Monoclinic NbPtS2Se2 from first principles

NbPtS2Se2 was modelled from TaPtS2Se2 (Pm; itself made from PtSe2 by substitution) by replacing Ta by Nb.

Method
VASP relaxed the cell in rev-vdW-DF2, with PBE PAW potentials (S, Se, Nb_sv, Pt), a 500 eV cutoff, Gaussian smearing of 0.1 eV. That geometry also served for the hybrid HSE06+D3(BJ) (VASP).

Computing times, on virtual CPUs of a shared Intel Xeon server
Method | k-points | One run
rev-vdW-DF2 (VASP) | 6×11×6 | not given
r2SCAN+D3(BJ) (GPAW) | 6×11×6 | 3.7 min on 4 CPUs
OFR2 (VASP) | 6×11×6 | not given
HSE06+D3(BJ) (VASP) | 6×10×6 | not given
PBEsol+DMFT (w2dynamics) | 10×6×6 | not given
One run is the wall time to compute the 6-atom cell from scratch, at fixed geometry with those k-points, plus any analysis of its bands, orbitals and charges, which differs between methods. HSE06+D3(BJ) (VASP) takes its exact exchange from every second k-point along each axis. DMFT's k-points and times are for primitive cells, which can have fewer atoms, and one run covers its bands and all the iterations of its loop.

The formation energy's elemental references include the S8 molecule. HSE06+D3(BJ) tends to make a metal's bands too wide and its moments too large, so a GGA is often nearer to measurement. The density of states is a broadened average over interpolated bands, and can be 20% or more from the value at the Fermi level itself.

Structure
data_NbPtS2Se2
_symmetry_space_group_name_H-M 'Pm'
_symmetry_Int_Tables_number 6
_cell_length_a 5.875
_cell_length_b 3.517
_cell_length_c 5.925
_cell_angle_alpha 90
_cell_angle_beta 90.69
_cell_angle_gamma 90
loop_
_atom_site_label
_atom_site_fract_x
_atom_site_fract_y
_atom_site_fract_z
S1 0.2075 0.5 0.8421
S2 0.2958 0 0.3528
Se1 0.759 0 0.6623
Se2 0.7143 0.5 0.16
Nb1 0.0216 0.5 0.4491
Pt1 0.0018 0 0.0337

Properties
Method | Formation energy (eV/atom) | Volume per atom (Å³) | Density of states at E_F (states/eV per atom)
rev-vdW-DF2 | −0.633 | 20.40 | 0.52
HSE06+D3(BJ) | n/a | n/a | 0.34

It has no band gap in rev-vdW-DF2. It has none in HSE06+D3(BJ) either. Dynamical mean-field theory (PBEsol+DMFT in w2dynamics; U = 3 eV and J = 0.48 eV on Nb d; a static U of 3 eV on S p and 3 eV on Se p) describes the paramagnet at 600 K. Such results depend on U and J, and some true Mott insulators stay metals. The paramagnet is a Fermi liquid. It has a mass enhancement of 1.1 and no large unscreened d moment.